Relaxed structures: HgMg2S2Se

In HgMg2S2Se, a fraction x of the S atoms was replaced by Te. Every composition used one cell of 24 atoms with 8 of these sites, and the atoms and the lattice relaxed.

HgMg2TeSSe (Pm), relaxed in PBEsol (Quantum ESPRESSO):
{"group": "Pm", "cell": {"a": 7.447, "b": 4.312, "c": 10.41, "beta": 90.64}, "sites": [["Hg", "1a", 0.9981, 0, 0.0022], ["Hg", "1b", 0.4984, 0.5, 0.9984], ["Mg", "1a", 0.2986, 0, 0.6471], ["Mg", "1a", 0.6458, 0, 0.3394], ["Mg", "1b", 0.1937, 0.5, 0.3327], ["Mg", "1b", 0.8615, 0.5, 0.6872], ["S", "1a", 0.0015, 0, 0.7514], ["S", "1a", 0.3292, 0, 0.4086], ["Se", "1a", 0.6649, 0, 0.091], ["Se", "1b", 0.1668, 0.5, 0.0872], ["Te", "1b", 0.4956, 0.5, 0.7331], ["Te", "1b", 0.8458, 0.5, 0.4219]]}

HgMg2Te2Se (P3m1), relaxed in PBEsol (Quantum ESPRESSO):
{"group": "P3m1", "cell": {"a": 4.483, "c": 10.905}, "sites": [["Hg", "1a", 0, 0, 0.9874], ["Mg", "1b", "1/3", "2/3", 0.6792], ["Mg", "1c", "2/3", "1/3", 0.334], ["Se", "1b", "1/3", "2/3", 0.9144], ["Te", "1a", 0, 0, 0.2459], ["Te", "1c", "2/3", "1/3", 0.5892]]}
